Relaxed structures: Ta2VSnSe8

A uniaxial stress strained Ta2VSnSe8 along [11-20]. Positive strain is tensile. Indices refer to the conventional cell of the ordered crystal (P3m1). The atoms and the rest of the lattice relaxed, so that the only stress is the imposed one.

Ta2VSnSe8 (P3m1), spin-polarized, relaxed in r2SCAN+rVV10 (VASP):
{"group": "P3m1", "cell": {"a": 3.575, "c": 25.093}, "sites": [["Se", "1a", 0, 0, 0.125], ["Se", "1a", 0, 0, 0.6302], ["Se", "1b", "1/3", "2/3", 0.3784], ["Se", "1b", "1/3", "2/3", 0.8686], ["Se", "1c", "2/3", "1/3", 0.2508], ["Se", "1c", "2/3", "1/3", 0.5025], ["Se", "1c", "2/3", "1/3", 0.7516], ["Se", "1c", "2/3", "1/3", 0.9927], ["Sn", "1b", "1/3", "2/3", 0.0587], ["Ta", "1a", 0, 0, 0.3145], ["Ta", "1b", "1/3", "2/3", 0.5666], ["V", "1a", 0, 0, 0.8104]]}

Ta2VSnSe8 (P3m1), -1% uniaxial strain along [11-20], spin-polarized, relaxed in r2SCAN+rVV10 (VASP):
{"group": "Cm", "cell": {"a": 6.218, "b": 3.539, "c": 25.144, "beta": 90.03}, "sites": [["Se", "2a", 0.0006, 0, 0.3784], ["Se", "2a", 0.164, 0.5, 0.2507], ["Se", "2a", 0.1662, 0.5, 0.7514], ["Se", "2a", 0.1685, 0.5, 0.9929], ["Se", "2a", 0.1693, 0.5, 0.5024], ["Se", "2a", 0.3326, 0, 0.1252], ["Se", "2a", 0.3333, 0, 0.6302], ["Se", "2a", 0.4985, 0.5, 0.8687], ["Sn", "2a", 0.0006, 0, 0.0588], ["Ta", "2a", 0.0013, 0, 0.5665], ["Ta", "2a", 0.3323, 0, 0.3145], ["V", "2a", 0.3327, 0, 0.8104]]}

Ta2VSnSe8 (P3m1), -1% uniaxial strain along [11-20], spin-polarized, relaxed in rev-vdW-DF2 (VASP):
{"group": "Cm", "cell": {"a": 6.185, "b": 3.527, "c": 24.979, "beta": 90.03}, "sites": [["Se", "2a", 0.0005, 0, 0.6202], ["Se", "2a", 0.1647, 0.5, 0.249], ["Se", "2a", 0.1648, 0.5, 0.7508], ["Se", "2a", 0.169, 0.5, 0.4989], ["Se", "2a", 0.1695, 0.5, 0.0096], ["Se", "2a", 0.3328, 0, 0.3682], ["Se", "2a", 0.3329, 0, 0.8733], ["Se", "2a", 0.4992, 0.5, 0.1303], ["Sn", "2a", 0.0012, 0, 0.9415], ["Ta", "2a", 0.0009, 0, 0.4334], ["Ta", "2a", 0.3327, 0, 0.6855], ["V", "2a", 0.3319, 0, 0.1893]]}

Ta2VSnSe8 (P3m1), -2% uniaxial strain along [11-20], spin-polarized, relaxed in r2SCAN+rVV10 (VASP):
{"group": "Cm", "cell": {"a": 6.234, "b": 3.503, "c": 25.192, "beta": 90.0}, "sites": [["Se", "2a", 0.0006, 0, 0.3785], ["Se", "2a", 0.1617, 0.5, 0.2507], ["Se", "2a", 0.1635, 0.5, 0.7512], ["Se", "2a", 0.1717, 0.5, 0.9929], ["Se", "2a", 0.1724, 0.5, 0.5022], ["Se", "2a", 0.3328, 0, 0.1254], ["Se", "2a", 0.3337, 0, 0.6301], ["Se", "2a", 0.4967, 0.5, 0.8687], ["Sn", "2a", 0.0022, 0, 0.059], ["Ta", "2a", 0.0031, 0, 0.5664], ["Ta", "2a", 0.3312, 0, 0.3146], ["V", "2a", 0.3304, 0, 0.8103]]}

Ta2VSnSe8 (P3m1), -2% uniaxial strain along [11-20], spin-polarized, relaxed in rev-vdW-DF2 (VASP):
{"group": "Cm", "cell": {"a": 6.201, "b": 3.491, "c": 25.037, "beta": 90.07}, "sites": [["Se", "2a", 0.0006, 0, 0.62], ["Se", "2a", 0.1616, 0.5, 0.2492], ["Se", "2a", 0.1625, 0.5, 0.7508], ["Se", "2a", 0.1718, 0.5, 0.4991], ["Se", "2a", 0.1736, 0.5, 0.0096], ["Se", "2a", 0.3326, 0, 0.3682], ["Se", "2a", 0.3333, 0, 0.8731], ["Se", "2a", 0.4973, 0.5, 0.1303], ["Sn", "2a", 0.0034, 0, 0.9414], ["Ta", "2a", 0.0023, 0, 0.4335], ["Ta", "2a", 0.3316, 0, 0.6854], ["V", "2a", 0.3294, 0, 0.1894]]}

Ta2VSnSe8 (P3m1), -3% uniaxial strain along [11-20], spin-polarized, relaxed in r2SCAN+rVV10 (VASP):
{"group": "Cm", "cell": {"a": 6.254, "b": 3.467, "c": 25.239, "beta": 90.02}, "sites": [["Se", "2a", 0.0007, 0, 0.6215], ["Se", "2a", 0.1594, 0.5, 0.7494], ["Se", "2a", 0.1597, 0.5, 0.2489], ["Se", "2a", 0.1747, 0.5, 0.498], ["Se", "2a", 0.1764, 0.5, 0.007], ["Se", "2a", 0.3333, 0, 0.3699], ["Se", "2a", 0.3345, 0, 0.8745], ["Se", "2a", 0.4942, 0.5, 0.1311], ["Sn", "2a", 0.0055, 0, 0.9409], ["Ta", "2a", 0.0042, 0, 0.4337], ["Ta", "2a", 0.3301, 0, 0.6855], ["V", "2a", 0.3271, 0, 0.1897]]}

Ta2VSnSe8 (P3m1), -3% uniaxial strain along [11-20], spin-polarized, relaxed in rev-vdW-DF2 (VASP):
{"group": "Cm", "cell": {"a": 6.219, "b": 3.455, "c": 25.088, "beta": 90.13}, "sites": [["Se", "2a", 0.0013, 0, 0.6199], ["Se", "2a", 0.1578, 0.5, 0.2494], ["Se", "2a", 0.1608, 0.5, 0.7507], ["Se", "2a", 0.1742, 0.5, 0.4992], ["Se", "2a", 0.1785, 0.5, 0.0096], ["Se", "2a", 0.3316, 0, 0.3682], ["Se", "2a", 0.3347, 0, 0.8729], ["Se", "2a", 0.4946, 0.5, 0.1303], ["Sn", "2a", 0.0065, 0, 0.9413], ["Ta", "2a", 0.003, 0, 0.4336], ["Ta", "2a", 0.331, 0, 0.6853], ["V", "2a", 0.326, 0, 0.1895]]}

Ta2VSnSe8 (P3m1), -3% uniaxial strain along [11-20], other dimensions held, spin-polarized, relaxed in r2SCAN+rVV10 (VASP):
{"group": "Cm", "cell": {"a": 6.191, "b": 3.467, "c": 25.106, "beta": 90.0}, "sites": [["Se", "2a", 0.001, 0, 0.6209], ["Se", "2a", 0.1613, 0.5, 0.2493], ["Se", "2a", 0.1614, 0.5, 0.7501], ["Se", "2a", 0.1726, 0.5, 0.4985], ["Se", "2a", 0.1743, 0.5, 0.0076], ["Se", "2a", 0.3331, 0, 0.3693], ["Se", "2a", 0.3343, 0, 0.874], ["Se", "2a", 0.4951, 0.5, 0.1306], ["Sn", "2a", 0.0043, 0, 0.9409], ["Ta", "2a", 0.003, 0, 0.4337], ["Ta", "2a", 0.3313, 0, 0.6855], ["V", "2a", 0.3284, 0, 0.1896]]}

Ta2VSnSe8 (P3m1), -3% uniaxial strain along [11-20], other dimensions held, spin-polarized, relaxed in rev-vdW-DF2 (VASP):
{"group": "Cm", "cell": {"a": 6.17, "b": 3.455, "c": 24.922, "beta": 90.0}, "sites": [["Se", "2a", 0.0013, 0, 0.6194], ["Se", "2a", 0.1594, 0.5, 0.2497], ["Se", "2a", 0.1614, 0.5, 0.7516], ["Se", "2a", 0.1722, 0.5, 0.4998], ["Se", "2a", 0.1757, 0.5, 0.0104], ["Se", "2a", 0.3324, 0, 0.3675], ["Se", "2a", 0.3346, 0, 0.8724], ["Se", "2a", 0.4964, 0.5, 0.1295], ["Sn", "2a", 0.0051, 0, 0.9415], ["Ta", "2a", 0.0025, 0, 0.4335], ["Ta", "2a", 0.3313, 0, 0.6855], ["V", "2a", 0.3277, 0, 0.1892]]}
